Magnetic moments of Co6CuSn4 (R-3m)

The starting structure is that of LiFe6Ge4 (R-3m), with Fe replaced by Co, Ge replaced by Sn, and Li replaced by Cu.

Method
VASP relaxed the atoms and the lattice in PBE, with PBE PAW potentials (Co, Cu, Sn_d), a 520 eV cutoff, Gaussian smearing of 0.1 eV and 6×6×6 k-points along the computed cell's own vectors. The spins are collinear and spin–orbit coupling is left out, so no moment has an orbital part. An atom's moment is the part within a sphere round it, so the atoms' moments needn't add up to the cell's. In a test, such moments on V to Ni lay typically 0.2 to 0.4 μB from measured ordered moments. In a test, a search of spin orders like the one below ended with antiparallel spins for three in four known antiferromagnets, and with parallel ones for seven in eight ferromagnets.

Computing times, on virtual CPUs of a shared server
Method | k-points | Work | Runs | Total CPU time
PBE (VASP) | 6×6×6 | 1 cell of 22 atoms, relaxed | 8 | 26 h
A total includes any relaxation, mostly from another method's geometry, and further runs for band edges, spin states, other properties or references, whose cells and meshes can differ.

A machine-learned potential finds that the relaxed structure, once disturbed, distorts and gains about 40 meV per atom or more. The PBE formation energy is against the pure elements, each relaxed by the same method, and has no fitted corrections. In a test on known compounds, such values lay typically 0.05 eV per atom from measured enthalpies, and over 0.18 in one case of ten.

Structure
The crystal is trigonal (R-3m). Its 22-atom cell in JSON:
{"lattice_angstrom": [[5.3206, 0.0, 0.0], [2.6603, -4.6077, 0.0], [0.0, -3.0718, -13.4056]], "species": ["Co", "Co", "Co", "Co", "Co", "Co", "Co", "Co", "Co", "Co", "Co", "Co", "Cu", "Cu", "Sn", "Sn", "Sn", "Sn", "Sn", "Sn", "Sn", "Sn"], "fractional": [[0.4346, 0.5961, 0.8385], [0.0654, 0.8693, 0.6615], [0.5308, 0.4039, 0.6615], [0.0654, 0.4039, 0.6615], [0.9692, 0.5961, 0.8385], [0.4346, 0.1307, 0.8385], [0.9346, 0.5961, 0.3385], [0.5654, 0.8693, 0.1615], [0.0308, 0.4039, 0.1615], [0.5654, 0.4039, 0.1615], [0.4692, 0.5961, 0.3385], [0.9346, 0.1307, 0.3385], [0.0, 0.0, 0.0], [0.5, 0.0, 0.5], [0.5632, 0.8737, 0.6895], [0.6644, 0.6712, 0.9931], [0.8356, 0.3288, 0.5069], [0.9368, 0.1263, 0.8105], [0.0632, 0.8737, 0.1895], [0.1644, 0.6712, 0.4931], [0.3356, 0.3288, 0.0069], [0.4368, 0.1263, 0.3105]]}

Spin moments in μB, in the same order of atoms:
PBE: 0.86 0.86 0.86 0.86 0.86 0.86 −0.86 −0.86 −0.86 −0.86 −0.86 −0.86 0.00 0.00 −0.05 −0.02 −0.02 −0.05 0.05 0.02 0.02 0.05

Results
Property | Method and value
Net spin moment of the 22-atom cell | PBE gives 0.00 μB
Formation energy | PBE gives 0.138 eV/atom
Volume | PBE gives 14.94 Å³ per atom

In PBE the state given has antiparallel spins that cancel, and no gap or one of under 0.1 eV. Its spins started with sizes of 2.5 μB on Co. The cell was doubled to hold this order. The crystal was first relaxed from a start with parallel spins, and two other patterns of signs were then tried at that geometry. The lower lay 12 meV per atom of Co below the first state, so it was relaxed in its turn and is the one given. The first had parallel spins, with a net moment of 5.55 μB for this cell. An order that wasn't tried may lie lower. The relaxation kept the symmetry of the atoms and their starting spins. Any distortions of under 0.02 Å were then averaged out.

As the formation energy is positive, the crystal is unstable against its elements in this method.